Relaxed structures: ScBi2AlO6

In ScBi2AlO6, every Al atom was replaced by Ga or In. Each began in the structure of ScBi2AlO6, and the atoms and the lattice relaxed within its symmetry.

ScBi2GaO6 (R-3), held on the lattice of ScBi2AlO6, relaxed in PBEsol (VASP):
{"group": "R-3", "cell": {"a": 5.621, "c": 13.244}, "sites": [["Bi", "6c", 0, 0, 0.2706], ["Ga", "3b", 0, 0, 0.5], ["O", "18f", 0.0265, 0.5945, 0.2563], ["Sc", "3a", 0, 0, 0]]}
